Crystal record: MgHfO3 (Cm)

MgHfO3 was modelled from CdSnO3 (Cm; itself made from Ga2O3 by substitution) by replacing Sn by Hf, then replacing Cd by Mg.

PBE: plane-wave DFT, gave the structure
SevenNet-l3i5: machine-learned potential, relaxed for itself
r2SCAN: meta-GGA DFT, at the PBE geometry

Computing times, on virtual CPUs of a shared Intel Xeon (Granite Rapids) server
Method | k-points | One run
PBE | 8×5×8 | 2.4 min on 1 CPU
r2SCAN | 8×5×8 | 5.2 min on 1 CPU
SevenNet-l3i5 | n/a | 1 s on 1 CPU
One run is the wall time to compute the 10-atom cell from scratch, at fixed geometry with those k-points, plus any analysis of its bands, orbitals and charges, which differs between methods.

Monoclinic, Cm (No. 8), with a = 12.956 Å, b = 3.198 Å, c = 5.329 Å, β = 92.0°
O 2a (0.5312, 0, 0.623), 2a (0.4743, 0, 0.126), 2a (0.1941, 0, 0.530), 2a (0.8756, 0, 0.459), 2a (0.8102, 0, 0.991), 2a (0.1474, 0, 0.057)
Mg 2a (0.6750, 0, 0.797), 2a (0.9432, 0, 0.818)
Hf 2a (0.3029, 0, 0.252), 2a (0.0461, 0, 0.345)

Hf has 7 O at 2.05 to 2.34 Å; Mg has 6 O at 1.98 to 2.32 Å.

At 0 K, SevenNet-l3i5 finds no imaginary vibration in a supercell of 40 atoms.

Band gap (eV): PBE gives 3.67, r2SCAN gives 4.16
Formation energy (eV/atom): PBE gives −3.065, SevenNet-l3i5 gives −3.124
Volume per atom (Å³): PBE gives 11.03, SevenNet-l3i5 gives 10.96
Bulk modulus (GPa): SevenNet-l3i5 gives 164
Harmonic-mean electron mass (m_e): PBE gives 1.589, r2SCAN gives 1.653

In PBE the gap is nearly direct; the valence edge is mainly O p; the conduction edge is mainly Hf d.